Crystal record: CsIBr6 (C2/m)

This crystal was modelled from KIBr6 (P1; itself a constructed crystal) by replacing K by Cs, then relaxing it anew from a structure of space group C2/m.

The geometry is from r2SCAN (VASP, 450 eV cutoff) under symmetry constraints. Values from the hybrid HSE06 (VASP) and PBEsol (GPAW) follow a separate relaxation.

Computing times, on virtual CPUs of a shared Intel Xeon server
Method | k-points | One run
r2SCAN (VASP) | 4×4×4 | not given
r2SCAN (GPAW) | 4×4×4 | 2 min on 4 CPUs
PBEsol (GPAW) | 4×4×4 | 77 s on 2 CPUs
LAK (VASP) | 4×4×4 | not given
TM (VASP) | 4×4×4 | not given
HSE06 (VASP) | 3×3×3 | not given
DD-r2SCANH (VASP) | 2×2×2 | not given
One run is the wall time to compute the 8-atom cell from scratch, at fixed geometry with those k-points, plus any analysis of its bands, orbitals and charges, which differs between methods. One run of DD-r2SCANH (VASP) leaves out the run for its permittivity. Semilocal runs correct the energies, forces and stresses of HSE06 (VASP) for a coarse k-mesh, and a single run's time leaves them out.

A machine-learned potential finds that this structure, once disturbed, distorts and gains at least 7 meV per atom. Spin-orbit coupling is left out of the properties listed below, though the crystal holds I. The formation energy's elemental references include the Br2 molecule and the I2 molecule. The HSE06 k-mesh is coarse, which can put its gap about 0.05 eV off.

Method | Band gap (eV) | Formation energy (eV/atom) | Volume per atom (Å³) | Bulk modulus (GPa)
r2SCAN | 1.33 | −0.713 | 41.14 | n/a
HSE06 | 2.38 | −0.593 | 44.72 | n/a
PBEsol | 0.88 | −0.698 | 38.74 | 9

In r2SCAN the gap is direct; the valence edge is mainly Br p and I p; the conduction edge is mainly Br p. The machine-learned potential SevenNet-0+D3(BJ) has no result, as it relaxes the crystal to another structure.

At 0 K, PBEsol finds it unstable, with imaginary vibration at the zone centre (down to 38i cm⁻¹). In r2SCAN another structure, of space group P-1, lies 47 meV/atom lower.

The crystal is monoclinic (C2/m). Its primitive cell in POSCAR format:
CsIBr6
1.0
4.5033 -5.8326 0.4812
4.5033 5.8326 0.4812
-2.5496 0 5.9925
Cs Br I
1 6 1
Direct
0 0 0
0.2219 0.2219 0.5738
0.7781 0.7781 0.4262
0.8612 0.4761 0.8621
0.1388 0.5239 0.1379
0.5239 0.1388 0.1379
0.4761 0.8612 0.8621
0.5 0.5 0.5